Relaxed structures: TaNbIn

In TaNbIn, one In atom in 9 was replaced by Ga, Sn or Pb. All runs used one cell of 27 atoms, in which the atoms and the lattice relaxed.

TaNbIn (I4mm), relaxed in HSE06:
{"group": "I4mm", "cell": {"a": 3.486, "c": 9.473}, "sites": [["In", "2a", 0, 0, 0.681], ["Nb", "2a", 0, 0, 0.362], ["Ta", "2a", 0, 0, 0.999]]}

Ga substituting for In in TaNbIn (I4mm), 1 in 9, relaxed in r2SCAN:
{"group": "I4mm", "cell": {"a": 10.473, "c": 9.347}, "sites": [["Ga", "2a", 0, 0, 0.014], ["In", "8c", 0.1647, 0.1647, 0.5139], ["In", "8d", 0, 0.3364, 0.0143], ["Nb", "2a", 0, 0, 0.7021], ["Nb", "8c", 0.1649, 0.1649, 0.1873], ["Nb", "8d", 0, 0.3325, 0.6942], ["Ta", "2a", 0, 0, 0.3247], ["Ta", "8c", 0.1643, 0.1643, 0.841], ["Ta", "8d", 0, 0.3329, 0.3337]]}

Ga substituting for In in TaNbIn (I4mm), 1 in 9, relaxed in PBEsol:
{"group": "I4mm", "cell": {"a": 10.408, "c": 9.249}, "sites": [["Ga", "2a", 0, 0, 0.0143], ["In", "8c", 0.1644, 0.1644, 0.5141], ["In", "8d", 0, 0.3366, 0.0144], ["Nb", "2a", 0, 0, 0.7017], ["Nb", "8c", 0.165, 0.165, 0.1863], ["Nb", "8d", 0, 0.3325, 0.6934], ["Ta", "2a", 0, 0, 0.325], ["Ta", "8c", 0.1644, 0.1644, 0.8418], ["Ta", "8d", 0, 0.3328, 0.3343]]}

Ga substituting for In in TaNbIn (I4mm), 1 in 9, relaxed in HSE06:
{"group": "I4mm", "cell": {"a": 10.447, "c": 9.369}, "sites": [["Ga", "2a", 0, 0, 0.0143], ["In", "8c", 0.1647, 0.1647, 0.5143], ["In", "8d", 0, 0.336, 0.0144], ["Nb", "2a", 0, 0, 0.7032], ["Nb", "8c", 0.1649, 0.1649, 0.1888], ["Nb", "8d", 0, 0.3328, 0.6951], ["Ta", "2a", 0, 0, 0.3234], ["Ta", "8c", 0.1644, 0.1644, 0.8391], ["Ta", "8d", 0, 0.333, 0.3325]]}

Sn substituting for In in TaNbIn (I4mm), 1 in 9, relaxed in r2SCAN:
{"group": "I4mm", "cell": {"a": 10.502, "c": 9.403}, "sites": [["In", "8c", 0.1657, 0.1657, 0.5141], ["In", "8d", 0, 0.3362, 0.0141], ["Nb", "2a", 0, 0, 0.6966], ["Nb", "8c", 0.1666, 0.1666, 0.1915], ["Nb", "8d", 0, 0.3328, 0.6947], ["Sn", "2a", 0, 0, 0.014], ["Ta", "2a", 0, 0, 0.3318], ["Ta", "8c", 0.1668, 0.1668, 0.8363], ["Ta", "8d", 0, 0.3328, 0.3332]]}

Sn substituting for In in TaNbIn (I4mm), 1 in 9, relaxed in PBEsol:
{"group": "I4mm", "cell": {"a": 10.431, "c": 9.316}, "sites": [["In", "8c", 0.1657, 0.1657, 0.5143], ["In", "8d", 0, 0.3359, 0.0142], ["Nb", "2a", 0, 0, 0.6959], ["Nb", "8c", 0.1666, 0.1666, 0.191], ["Nb", "8d", 0, 0.3328, 0.6941], ["Sn", "2a", 0, 0, 0.0141], ["Ta", "2a", 0, 0, 0.3326], ["Ta", "8c", 0.1669, 0.1669, 0.8366], ["Ta", "8d", 0, 0.3329, 0.3337]]}

Sn substituting for In in TaNbIn (I4mm), 1 in 9, relaxed in HSE06:
{"group": "I4mm", "cell": {"a": 10.474, "c": 9.419}, "sites": [["In", "8c", 0.1655, 0.1655, 0.5144], ["In", "8d", 0, 0.3362, 0.0143], ["Nb", "2a", 0, 0, 0.6985], ["Nb", "8c", 0.1666, 0.1666, 0.1924], ["Nb", "8d", 0, 0.3328, 0.6959], ["Sn", "2a", 0, 0, 0.0143], ["Ta", "2a", 0, 0, 0.3299], ["Ta", "8c", 0.1668, 0.1668, 0.8351], ["Ta", "8d", 0, 0.3328, 0.3317]]}

Pb substituting for In in TaNbIn (I4mm), 1 in 9, relaxed in r2SCAN:
{"group": "I4mm", "cell": {"a": 10.511, "c": 9.435}, "sites": [["In", "8c", 0.1666, 0.1666, 0.5142], ["In", "8d", 0, 0.3361, 0.014], ["Nb", "2a", 0, 0, 0.6926], ["Nb", "8c", 0.167, 0.167, 0.1937], ["Nb", "8d", 0, 0.3329, 0.6949], ["Pb", "2a", 0, 0, 0.0139], ["Ta", "2a", 0, 0, 0.3363], ["Ta", "8c", 0.1674, 0.1674, 0.8339], ["Ta", "8d", 0, 0.3328, 0.333]]}

Pb substituting for In in TaNbIn (I4mm), 1 in 9, relaxed in PBEsol:
{"group": "I4mm", "cell": {"a": 10.44, "c": 9.349}, "sites": [["In", "8c", 0.1668, 0.1668, 0.5143], ["In", "8d", 0, 0.3357, 0.0141], ["Nb", "2a", 0, 0, 0.6917], ["Nb", "8c", 0.167, 0.167, 0.1934], ["Nb", "8d", 0, 0.333, 0.6943], ["Pb", "2a", 0, 0, 0.014], ["Ta", "2a", 0, 0, 0.3372], ["Ta", "8c", 0.1675, 0.1675, 0.8341], ["Ta", "8d", 0, 0.3328, 0.3335]]}

Pb substituting for In in TaNbIn (I4mm), 1 in 9, relaxed in HSE06:
{"group": "I4mm", "cell": {"a": 10.482, "c": 9.452}, "sites": [["In", "8c", 0.1665, 0.1665, 0.5144], ["In", "8d", 0, 0.3362, 0.0143], ["Nb", "2a", 0, 0, 0.6943], ["Nb", "8c", 0.1669, 0.1669, 0.1946], ["Nb", "8d", 0, 0.3329, 0.6962], ["Pb", "2a", 0, 0, 0.0141], ["Ta", "2a", 0, 0, 0.3344], ["Ta", "8c", 0.1674, 0.1674, 0.8328], ["Ta", "8d", 0, 0.3328, 0.3315]]}
